Relaxed structures: HfS2

A uniaxial stress strained HfS2 along [1-100]. Positive strain is tensile. The atoms and the rest of the lattice relaxed, so that the only stress is the imposed one.

HfS2 (P-3m1), relaxed in rev-vdW-DF2 (Quantum ESPRESSO):
{"group": "P-3m1", "cell": {"a": 3.621, "c": 5.834}, "sites": [["Hf", "1a", 0, 0, 0], ["S", "2d", "1/3", "2/3", 0.2492]]}

HfS2 (P-3m1), +1% uniaxial strain along [1-100], relaxed in r2SCAN+D3(BJ) (VASP):
{"group": "C2/m", "cell": {"a": 6.332, "b": 3.614, "c": 5.854, "beta": 90.19}, "sites": [["Hf", "2a", 0, 0, 0], ["S", "4i", 0.1667, 0.5, 0.7563]]}

HfS2 (P-3m1), +1% uniaxial strain along [1-100], relaxed in rev-vdW-DF2 (Quantum ESPRESSO):
{"group": "C2/m", "cell": {"a": 6.335, "b": 3.615, "c": 5.823, "beta": 90.16}, "sites": [["Hf", "2a", 0, 0, 0], ["S", "4i", 0.1669, 0.5, 0.7515]]}

HfS2 (P-3m1), +1% uniaxial strain along [1-100], relaxed in LDA (GPAW):
{"group": "C2/m", "cell": {"a": 6.222, "b": 3.55, "c": 5.656, "beta": 90.08}, "sites": [["Hf", "2a", 0, 0, 0], ["S", "4i", 0.1673, 0.5, 0.7455]]}

HfS2 (P-3m1), +2% uniaxial strain along [1-100], relaxed in r2SCAN+D3(BJ) (VASP):
{"group": "C2/m", "cell": {"a": 6.395, "b": 3.608, "c": 5.843, "beta": 90.34}, "sites": [["Hf", "2a", 0, 0, 0], ["S", "4i", 0.1669, 0.5, 0.757]]}

HfS2 (P-3m1), +2% uniaxial strain along [1-100], relaxed in rev-vdW-DF2 (Quantum ESPRESSO):
{"group": "C2/m", "cell": {"a": 6.397, "b": 3.609, "c": 5.813, "beta": 90.31}, "sites": [["Hf", "2a", 0, 0, 0], ["S", "4i", 0.1671, 0.5, 0.7522]]}

HfS2 (P-3m1), +2% uniaxial strain along [1-100], relaxed in LDA (GPAW):
{"group": "C2/m", "cell": {"a": 6.283, "b": 3.545, "c": 5.647, "beta": 90.21}, "sites": [["Hf", "2a", 0, 0, 0], ["S", "4i", 0.1677, 0.5, 0.7464]]}

HfS2 (P-3m1), +2% uniaxial strain along [1-100], relaxed in r2SCAN+rVV10 (VASP):
{"group": "C2/m", "cell": {"a": 6.402, "b": 3.612, "c": 5.846, "beta": 90.33}, "sites": [["Hf", "2a", 0, 0, 0], ["S", "4i", 0.1669, 0.5, 0.7568]]}

HfS2 (P-3m1), +3% uniaxial strain along [1-100], relaxed in r2SCAN+D3(BJ) (VASP):
{"group": "C2/m", "cell": {"a": 6.458, "b": 3.602, "c": 5.83, "beta": 90.45}, "sites": [["Hf", "2a", 0, 0, 0], ["S", "4i", 0.1671, 0.5, 0.7577]]}

HfS2 (P-3m1), +3% uniaxial strain along [1-100], relaxed in rev-vdW-DF2 (Quantum ESPRESSO):
{"group": "C2/m", "cell": {"a": 6.46, "b": 3.604, "c": 5.801, "beta": 90.46}, "sites": [["Hf", "2a", 0, 0, 0], ["S", "4i", 0.1672, 0.5, 0.7529]]}

HfS2 (P-3m1), +3% uniaxial strain along [1-100], relaxed in LDA (GPAW):
{"group": "C2/m", "cell": {"a": 6.345, "b": 3.54, "c": 5.639, "beta": 90.35}, "sites": [["Hf", "2a", 0, 0, 0], ["S", "4i", 0.1679, 0.5, 0.7472]]}

HfS2 (P-3m1), +3% uniaxial strain along [1-100], other dimensions held, relaxed in r2SCAN+D3(BJ) (VASP):
{"group": "C2/m", "cell": {"a": 6.458, "b": 3.62, "c": 5.864, "beta": 90.0}, "sites": [["Hf", "2a", 0, 0, 0], ["S", "4i", 0.1684, 0.5, 0.7596]]}

HfS2 (P-3m1), +3% uniaxial strain along [1-100], other dimensions held, relaxed in rev-vdW-DF2 (Quantum ESPRESSO):
{"group": "C2/m", "cell": {"a": 6.46, "b": 3.621, "c": 5.835, "beta": 90.0}, "sites": [["Hf", "2a", 0, 0, 0], ["S", "4i", 0.1686, 0.5, 0.7549]]}

HfS2 (P-3m1), +3% uniaxial strain along [1-100], other dimensions held, relaxed in LDA (GPAW):
{"group": "C2/m", "cell": {"a": 6.345, "b": 3.557, "c": 5.667, "beta": 90.0}, "sites": [["Hf", "2a", 0, 0, 0], ["S", "4i", 0.1688, 0.5, 0.7491]]}
